Relaxed structures: K2CdHgCl6

In K2CdHgCl6 at 4.5 GPa, every Cl atom was replaced by F, Br or I. Each began in the structure of K2CdHgCl6, and the atoms and the lattice relaxed at 4.5 GPa within its symmetry.

K2CdHgF6 (P4/mmm), at 4.5 GPa, relaxed in PBEsol (VASP):
{"group": "P4/mmm", "cell": {"a": 4.365, "c": 8.758}, "sites": [["Cd", "1d", 0.5, 0.5, 0.5], ["F", "2e", 0, 0.5, 0.5], ["F", "2f", 0, 0.5, 0], ["F", "2h", 0.5, 0.5, 0.2561], ["Hg", "1c", 0.5, 0.5, 0], ["K", "2g", 0, 0, 0.2559]]}

K2CdHgBr6 (P4/mmm), at 4.5 GPa, relaxed in PBEsol (VASP):
{"group": "P4/mmm", "cell": {"a": 5.262, "c": 10.586}, "sites": [["Br", "2e", 0, 0.5, 0.5], ["Br", "2f", 0, 0.5, 0], ["Br", "2h", 0.5, 0.5, 0.2531], ["Cd", "1d", 0.5, 0.5, 0.5], ["Hg", "1c", 0.5, 0.5, 0], ["K", "2g", 0, 0, 0.2565]]}

K2CdHgI6 (P4/mmm), at 4.5 GPa, relaxed in PBEsol (VASP):
{"group": "P4/mmm", "cell": {"a": 5.609, "c": 11.261}, "sites": [["Cd", "1d", 0.5, 0.5, 0.5], ["Hg", "1c", 0.5, 0.5, 0], ["I", "2e", 0, 0.5, 0.5], ["I", "2f", 0, 0.5, 0], ["I", "2h", 0.5, 0.5, 0.2527], ["K", "2g", 0, 0, 0.2562]]}
